Trigonal Ni2AgCu2In from first principles

The starting structure is that of Ni2In (P6_3/mmc), with 1/2 of the In replaced by Ag and 1/2 of the Ni replaced by Cu in one ordered arrangement.

The geometry is from PBEsol (GPAW, 650 eV cutoff) under symmetry constraints. Values from the machine-learned potential SevenNet-0 follow a separate relaxation.

Computing times, on virtual CPUs of a shared AMD EPYC server
Method | k-points | One run
PBEsol (GPAW) | 11×11×8 | 84 s on 6 CPUs
r2SCAN (VASP) | 11×11×8 | not given
RPA@r2SCAN (VASP) | n/a | not given
SevenNet-0 | n/a | under 1 s on 1 CPU
One run is the wall time to compute the 6-atom cell from scratch, at fixed geometry with those k-points, plus any analysis of its bands, orbitals and charges, which differs between methods. The RPA's time for a cell covers about twenty starts of its program, on the primitive cell and several k-meshes, which count as one run.

A machine-learned potential finds that this structure, once disturbed, distorts and gains at least 24 meV per atom. The properties listed below are for a state with no moment on Ni. The density of states is a broadened average over interpolated bands, and can be 20% or more from the value at the Fermi level itself.

The crystal is trigonal, P3m1 (No. 156), with a = 4.188 Å, c = 5.244 Å. Its sites are Ni 1b (1/3, 2/3, 0.994), 1a (0, 0, 0.658); Cu 1b (1/3, 2/3, 0.494), 1c (2/3, 1/3, 0.347); Ag 1a (0, 0, 0.173); In 1c (2/3, 1/3, 0.833).

Formation energy (eV/atom): PBEsol gives 0.039, SevenNet-0 gives 0.058
Volume per atom (Å³): PBEsol gives 13.27, SevenNet-0 gives 13.80
Bulk modulus (GPa): SevenNet-0 gives 129
Density of states at E_F (states/eV per atom): PBEsol gives 0.49

It has no band gap in PBEsol, and the states at the Fermi level are mainly Ni d.

At 0 K, SevenNet-0 finds a vibration that is very soft or unstable. In PBEsol it is unstable against its elements. The RPA's numerical error is about 5 meV per atom in a crystal with a clear gap and 15 in one without, or at times three times that, so it doesn't resolve smaller differences. Its formation energies count from magnetic elements whose own energies can be 0.1 to 0.2 eV per atom off. In RPA@r2SCAN (VASP), at the PBEsol geometry and so with some strain energy, this crystal's formation energy from the elements is 0.045 eV/atom.